Orthorhombic SnPbZr2O6 from first principles

SnPbZr2O6 was built from BaPbZr2O6 (Pmm2; itself made from PbTiO3 by substitution) by replacing Ba by Sn.

Method
We optimised the atoms and lattice with plane-wave PBE in VASP, keeping the symmetry. We then ran the hybrid HSE06@PBE (GPAW) on the result. For comparison we relaxed it with the machine-learned potential MACE-MPA-0.

Computing times, on virtual CPUs of a shared server
Method | k-points | One run
PBE (VASP) | 6×3×6 | not given
r2SCAN (VASP) | 6×3×6 | not given
HSE06@PBE (GPAW) | 3×2×3 | 98 s on 4 CPUs
MACE-MPA-0 | n/a | under 1 s on 1 CPU
One run is the wall time to compute the 10-atom cell from scratch, at fixed geometry with those k-points, plus any analysis of its bands, orbitals and charges, which differs between methods.

A machine-learned potential finds that this structure, once disturbed, distorts and gains at least 19 meV per atom. Spin-orbit coupling is left out of the properties listed below, though the crystal holds Pb.

Structure
{"space_group": "Pmm2 (No. 25)", "abc_angstrom": [4.13, 8.305, 4.346], "angles": [90, 90, 90], "sites": [["O", "1c", 0.5, 0, 0.504], ["O", "2g", 0, 0.2639, 0.5212], ["O", "2h", 0.5, 0.2321, 0.9811], ["O", "1d", 0.5, 0.5, 0.5389], ["Zr", "2h", 0.5, 0.2485, 0.4319], ["Sn", "1b", 0, 0.5, 0.8234], ["Pb", "1a", 0, 0, 0.8848]]}

Properties
Property | Method and value
Band gap (eV) | PBE gives 1.68, HSE06@PBE gives 2.51
Formation energy (eV/atom) | PBE gives −2.474, MACE-MPA-0 gives −2.569
Volume per atom (Å³) | PBE gives 14.91, MACE-MPA-0 gives 15.18
Harmonic-mean electron mass (m_e) | PBE gives 0.364
Harmonic-mean hole mass (m_e) | PBE gives 0.60

In PBE the gap is indirect; the valence edge is mainly O p and Sn s; the conduction edge is mainly Pb p and Sn p.

Stability
At 0 K, MACE-MPA-0 finds it unstable, with imaginary vibration at the zone centre (down to 80i cm⁻¹).